Relaxed structures: Hf2CN

Biaxial strain was applied to Hf2CN in the (0001) plane. Positive strain is tensile. Indices refer to the conventional cell of the ordered crystal (R-3m). On the cubic axes of the simpler crystal in which C and N aren't told apart, (0001) is of the type {111}. The atoms and the rest of the lattice relaxed, so that the only stress is the imposed one.

Hf2CN (R-3m), -2% biaxial strain in the (0001) plane, relaxed in PBEsol (VASP):
{"group": "R-3m", "cell": {"a": 3.154, "c": 15.965}, "sites": [["C", "3b", 0, 0, 0.5], ["Hf", "6c", 0, 0, 0.2488], ["N", "3a", 0, 0, 0]]}

Hf2CN (R-3m), -3% biaxial strain in the (0001) plane, relaxed in PBEsol (VASP):
{"group": "R-3m", "cell": {"a": 3.122, "c": 16.071}, "sites": [["C", "3b", 0, 0, 0.5], ["Hf", "6c", 0, 0, 0.2488], ["N", "3a", 0, 0, 0]]}

Hf2CN (R-3m), -3% biaxial strain in the (0001) plane, other dimensions held, relaxed in PBEsol (VASP):
{"group": "R-3m", "cell": {"a": 3.122, "c": 15.767}, "sites": [["C", "3b", 0, 0, 0.5], ["Hf", "6c", 0, 0, 0.249], ["N", "3a", 0, 0, 0]]}
